Relaxed structures: MgMn2Se3

Biaxial strain was applied to MgMn2Se3 in the (001) plane. Positive strain is tensile. Indices refer to the conventional cell of the ordered crystal (Cmcm). On the hexagonal axes of the simpler crystal in which Mg and Mn aren't told apart, (001) is of the type {0001}. The atoms and the rest of the lattice relaxed, so that the only stress is the imposed one.

MgMn2Se3 (Cmcm), -1.5% biaxial strain in the (001) plane, spin-polarized, relaxed in PBE (GPAW):
{"group": "Cmcm", "cell": {"a": 3.764, "b": 19.581, "c": 6.345}, "sites": [["Mg", "4a", 0, 0, 0], ["Mn", "8f", 0, 0.3317, 0.001], ["Se", "4c", 0, 0.1138, 0.75], ["Se", "4c", 0, 0.2221, 0.25], ["Se", "4c", 0, 0.4425, 0.75]]}

MgMn2Se3 (Cmcm), +1.5% biaxial strain in the (001) plane, spin-polarized, relaxed in PBE (GPAW):
{"group": "Cmcm", "cell": {"a": 3.878, "b": 20.178, "c": 6.228}, "sites": [["Mg", "4a", 0, 0, 0], ["Mn", "8f", 0, 0.3319, 0.0009], ["Se", "4c", 0, 0.1138, 0.75], ["Se", "4c", 0, 0.2223, 0.25], ["Se", "4c", 0, 0.4427, 0.75]]}

MgMn2Se3 (Cmcm), +3% biaxial strain in the (001) plane, spin-polarized, relaxed in PBE (GPAW):
{"group": "Cmcm", "cell": {"a": 3.936, "b": 20.476, "c": 6.172}, "sites": [["Mg", "4a", 0, 0, 0], ["Mn", "8f", 0, 0.3319, 0.5009], ["Se", "4c", 0, 0.1139, 0.25], ["Se", "4c", 0, 0.2224, 0.75], ["Se", "4c", 0, 0.4427, 0.25]]}

MgMn2Se3 (Cmcm), +3% biaxial strain in the (001) plane, other dimensions held, spin-polarized, relaxed in PBE (GPAW):
{"group": "Cmcm", "cell": {"a": 3.936, "b": 20.476, "c": 6.285}, "sites": [["Mg", "4a", 0, 0, 0], ["Mn", "8f", 0, 0.3319, 0.001], ["Se", "4c", 0, 0.1139, 0.75], ["Se", "4c", 0, 0.2224, 0.25], ["Se", "4c", 0, 0.4427, 0.75]]}
